Relaxed structures: W4MoCAs4

In W4MoCAs4, every W atom was replaced by Ti, V or Cr. Each began in the structure of W4MoCAs4, and the atoms and the lattice relaxed within its symmetry.

W4MoCAs4 (P3m1), relaxed in PBEsol (GPAW):
{"group": "P3m1", "cell": {"a": 3.182, "c": 16.707}, "sites": [["As", "1a", 0, 0, 0.205], ["As", "1a", 0, 0, 0.4152], ["As", "1a", 0, 0, 0.7846], ["As", "1a", 0, 0, 0.9948], ["C", "1a", 0, 0, 0.5991], ["Mo", "1b", "1/3", "2/3", 0.6806], ["W", "1b", "1/3", "2/3", 0.0999], ["W", "1b", "1/3", "2/3", 0.3093], ["W", "1b", "1/3", "2/3", 0.5208], ["W", "1b", "1/3", "2/3", 0.8907]]}

W4MoCAs4 (P3m1), relaxed in PBE (VASP):
{"group": "P3m1", "cell": {"a": 3.215, "c": 16.787}, "sites": [["As", "1a", 0, 0, 0.205], ["As", "1a", 0, 0, 0.415], ["As", "1a", 0, 0, 0.7849], ["As", "1a", 0, 0, 0.995], ["C", "1a", 0, 0, 0.5988], ["Mo", "1b", "1/3", "2/3", 0.6806], ["W", "1b", "1/3", "2/3", 0.1], ["W", "1b", "1/3", "2/3", 0.3091], ["W", "1b", "1/3", "2/3", 0.5206], ["W", "1b", "1/3", "2/3", 0.891]]}

W4MoCAs4 (P3m1), relaxed in SCAN (VASP):
{"group": "P3m1", "cell": {"a": 3.198, "c": 16.49}, "sites": [["As", "1a", 0, 0, 0.2046], ["As", "1a", 0, 0, 0.4142], ["As", "1a", 0, 0, 0.786], ["As", "1a", 0, 0, 0.9954], ["C", "1a", 0, 0, 0.5984], ["Mo", "1b", "1/3", "2/3", 0.6823], ["W", "1b", "1/3", "2/3", 0.0999], ["W", "1b", "1/3", "2/3", 0.3081], ["W", "1b", "1/3", "2/3", 0.5192], ["W", "1b", "1/3", "2/3", 0.892]]}

Ti4MoCAs4 (P3m1), spin-polarized, relaxed in PBE (VASP) (doubtful):
{"group": "P3m1", "cell": {"a": 3.269, "c": 16.899}, "sites": [["As", "1a", 0, 0, 0.2044], ["As", "1a", 0, 0, 0.4136], ["As", "1a", 0, 0, 0.7826], ["As", "1a", 0, 0, 0.9943], ["C", "1a", 0, 0, 0.6046], ["Mo", "1b", "1/3", "2/3", 0.6789], ["Ti", "1b", "1/3", "2/3", 0.099], ["Ti", "1b", "1/3", "2/3", 0.309], ["Ti", "1b", "1/3", "2/3", 0.5225], ["Ti", "1b", "1/3", "2/3", 0.8911]]}

V4MoCAs4 (P3m1), relaxed in PBE (VASP):
{"group": "P3m1", "cell": {"a": 3.144, "c": 16.416}, "sites": [["As", "1a", 0, 0, 0.204], ["As", "1a", 0, 0, 0.4119], ["As", "1a", 0, 0, 0.7894], ["As", "1a", 0, 0, 0.9966], ["C", "1a", 0, 0, 0.5982], ["Mo", "1b", "1/3", "2/3", 0.6788], ["V", "1b", "1/3", "2/3", 0.1006], ["V", "1b", "1/3", "2/3", 0.308], ["V", "1b", "1/3", "2/3", 0.5189], ["V", "1b", "1/3", "2/3", 0.8935]]}

Cr4MoCAs4 (P3m1), relaxed in PBE (VASP):
{"group": "P3m1", "cell": {"a": 3.106, "c": 15.915}, "sites": [["As", "1a", 0, 0, 0.2049], ["As", "1a", 0, 0, 0.412], ["As", "1a", 0, 0, 0.7927], ["As", "1a", 0, 0, 0.9986], ["C", "1a", 0, 0, 0.5933], ["Cr", "1b", "1/3", "2/3", 0.1018], ["Cr", "1b", "1/3", "2/3", 0.307], ["Cr", "1b", "1/3", "2/3", 0.5157], ["Cr", "1b", "1/3", "2/3", 0.8963], ["Mo", "1b", "1/3", "2/3", 0.6776]]}

Cr4MoCAs4 (P3m1), relaxed in SCAN (VASP):
{"group": "P3m1", "cell": {"a": 3.082, "c": 15.603}, "sites": [["As", "1a", 0, 0, 0.2047], ["As", "1a", 0, 0, 0.4111], ["As", "1a", 0, 0, 0.794], ["As", "1a", 0, 0, 0.9993], ["C", "1a", 0, 0, 0.5925], ["Cr", "1b", "1/3", "2/3", 0.102], ["Cr", "1b", "1/3", "2/3", 0.3061], ["Cr", "1b", "1/3", "2/3", 0.5134], ["Cr", "1b", "1/3", "2/3", 0.8978], ["Mo", "1b", "1/3", "2/3", 0.6791]]}

Cr4MoCAs4 (P3m1), held on the lattice of W4MoCAs4, spin-polarized, relaxed in PBEsol (GPAW):
{"group": "P3m1", "cell": {"a": 3.182, "c": 16.707}, "sites": [["As", "1a", 0, 0, 0.1964], ["As", "1a", 0, 0, 0.3981], ["As", "1a", 0, 0, 0.7972], ["As", "1a", 0, 0, 0.9973], ["C", "1a", 0, 0, 0.6028], ["Cr", "1b", "1/3", "2/3", 0.0971], ["Cr", "1b", "1/3", "2/3", 0.2964], ["Cr", "1b", "1/3", "2/3", 0.5329], ["Cr", "1b", "1/3", "2/3", 0.8982], ["Mo", "1b", "1/3", "2/3", 0.6837]]}

Cr4MoCAs4 (P3m1), held on the lattice of W4MoCAs4, spin-polarized, relaxed in PBE (VASP):
{"group": "P3m1", "cell": {"a": 3.215, "c": 16.789}, "sites": [["As", "1a", 0, 0, 0.1947], ["As", "1a", 0, 0, 0.3945], ["As", "1a", 0, 0, 0.7986], ["As", "1a", 0, 0, 0.9973], ["C", "1a", 0, 0, 0.6064], ["Cr", "1b", "1/3", "2/3", 0.0961], ["Cr", "1b", "1/3", "2/3", 0.2938], ["Cr", "1b", "1/3", "2/3", 0.5339], ["Cr", "1b", "1/3", "2/3", 0.8989], ["Mo", "1b", "1/3", "2/3", 0.6858]]}
